Relaxed structures: WMo2VSe8

In WMo2VSe8, every V atom was replaced by Ti, Nb, Sn or Ta. Each began in the structure of WMo2VSe8, and the atoms and the lattice relaxed within its symmetry.

WMo2NbSe8 (P-6m2), relaxed in PBE+D3(BJ) (GPAW):
{"group": "P-6m2", "cell": {"a": 3.312, "c": 25.337}, "sites": [["Mo", "2i", "2/3", "1/3", 0.2499], ["Nb", "1a", 0, 0, 0], ["Se", "2g", 0, 0, 0.1844], ["Se", "2g", 0, 0, 0.3155], ["Se", "2i", "2/3", "1/3", 0.0679], ["Se", "2i", "2/3", "1/3", 0.434], ["W", "1b", 0, 0, 0.5]]}

WMo2SnSe8 (P-6m2), relaxed in PBE+D3(BJ) (GPAW):
{"group": "P-6m2", "cell": {"a": 3.341, "c": 25.922}, "sites": [["Mo", "2i", "2/3", "1/3", 0.2563], ["Se", "2g", 0, 0, 0.1926], ["Se", "2g", 0, 0, 0.32], ["Se", "2i", "2/3", "1/3", 0.0755], ["Se", "2i", "2/3", "1/3", 0.4359], ["Sn", "1a", 0, 0, 0], ["W", "1b", 0, 0, 0.5]]}

WMo2SnSe8 (P-6m2), held on the lattice of WMo2VSe8, relaxed in PBE+D3(BJ) (GPAW):
{"group": "P-6m2", "cell": {"a": 3.281, "c": 25.245}, "sites": [["Mo", "2i", "2/3", "1/3", 0.2566], ["Se", "2g", 0, 0, 0.1908], ["Se", "2g", 0, 0, 0.3225], ["Se", "2i", "2/3", "1/3", 0.0786], ["Se", "2i", "2/3", "1/3", 0.4336], ["Sn", "1a", 0, 0, 0], ["W", "1b", 0, 0, 0.5]]}
